Computed properties of TbTeF (P4/nmm)

TbTeF was modelled from TbSF (P4/nmm) by replacing S by Te.

Method
We optimised the atoms and lattice with plane-wave PBEsol in VASP, keeping the symmetry. We then ran MS-B86bl (VASP) and all-electron LDA (FLEUR) on the result.

Computing times, on virtual CPUs of a shared Intel Xeon server
Method | k-points | One run
PBEsol (VASP) | 10×10×6 | not given
LDA (FLEUR) | 10×10×6 | 11 min on 4 CPUs
MS-B86bl (VASP) | 10×10×6 | not given
One run is the wall time to compute the 6-atom cell from scratch, at fixed geometry with those k-points, plus any analysis of its bands, orbitals and charges, which differs between methods.

PBEsol: Without U the 4f levels lie too near the Fermi level. MS-B86bl: Without U the 4f levels lie too near the Fermi level. LDA: The open 4f shell is treated as ordinary bands, which puts it at or too near the Fermi level, so gaps aren't realistic. MS-B86bl is a meta-GGA “made simple”, meant for molecules on metals. The density of states is a broadened average over interpolated bands, and can be 20% or more from the value at the Fermi level itself. Bulk TbTeF was computed with parallel spins. At its relaxed geometry under PBEsol, one antiparallel start ends within 15 meV per magnetic atom, so the true order is left open.

Structure
The crystal is tetragonal (P4/nmm). Its primitive cell in JSON:
{"lattice_angstrom": [[4.0159, 0.0, 0.0], [0.0, 4.0159, 0.0], [0.0, 0.0, 7.535]], "species": ["F", "F", "Te", "Te", "Tb", "Tb"], "fractional": [[0.0, 0.0, 0.0], [0.5, 0.5, 0.0], [0.5, 0.0, 0.6377], [0.0, 0.5, 0.3623], [0.5, 0.0, 0.1939], [0.0, 0.5, 0.8061]]}

Properties
Method | Formation energy (eV/atom) | Spin moment per atom (μB) | Volume per atom (Å³) | Density of states at E_F (states/eV per atom)
PBEsol | −2.549 | 1.98 | 20.25 | 2.46
MS-B86bl | n/a | 1.99 | n/a | 1.34
LDA | n/a | 1.98 | n/a | 4.11

It has no band gap in PBEsol, and the states at the Fermi level are mainly Tb f. The hybrid HSE06 in the program VASP has no result, as it failed a test of convergence. The machine-learned potential SevenNet-0 has no result, as it relaxes the crystal to another structure.